Monoclinic Bi2IBr from first principles

The starting structure is that of BiI (C2/m), with 1/2 of the I replaced by Br in one ordered arrangement.

PBE+D3(BJ): plane-wave DFT (GPAW), gave the structure
HSE06: hybrid DFT (VASP), at the PBE+D3(BJ) geometry
PET-OMat-S+D3(BJ): machine-learned potential, relaxed for itself

Computing times, on virtual CPUs of a shared server
Method | k-points | One run
PBE+D3(BJ) (GPAW) | 7×7×3 | 3 min on 6 CPUs
HSE06 (VASP) | 4×4×2 | not given
PET-OMat-S+D3(BJ) | n/a | under 1 s on 1 CPU
One run is the wall time to compute the 8-atom cell from scratch, at fixed geometry with those k-points, plus any analysis of its bands, orbitals and charges, which differs between methods.

Spin-orbit coupling is left out of the properties listed below, though the crystal holds Bi and I. The formation energy's elemental references include the Br2 molecule and the I2 molecule.

data_Bi2IBr
_symmetry_space_group_name_H-M 'Cm'
_symmetry_Int_Tables_number 8
_cell_length_a 14.396
_cell_length_b 4.304
_cell_length_c 10.296
_cell_angle_alpha 90
_cell_angle_beta 110.85
_cell_angle_gamma 90
loop_
_atom_site_label
_atom_site_fract_x
_atom_site_fract_y
_atom_site_fract_z
Br1 0.559 0 0.2295
Br2 0.8573 0 0.3776
I1 0.4556 0 0.7757
I2 0.123 0 0.6085
Bi1 0.1761 0 0.9866
Bi2 0.7899 0 0.7057
Bi3 0.2081 0 0.2967
Bi4 0.8311 0 0.0198

Property | Method and value
Band gap (eV) | PBE+D3(BJ) gives 0.59, HSE06 gives 1.08
Formation energy (eV/atom) | PBE+D3(BJ) gives −0.559, PET-OMat-S+D3(BJ) gives −0.548
Volume per atom (Å³) | PBE+D3(BJ) gives 37.26, PET-OMat-S+D3(BJ) gives 37.39
Bulk modulus (GPa) | PET-OMat-S+D3(BJ) gives 15

In PBE+D3(BJ) the gap is indirect; the valence edge is mainly Bi p; the conduction edge is mainly Bi p. mBJ in the program VASP has no result, as it failed a test of convergence.

At 0 K, PET-OMat-S+D3(BJ) finds no imaginary vibration in a supercell of 32 atoms.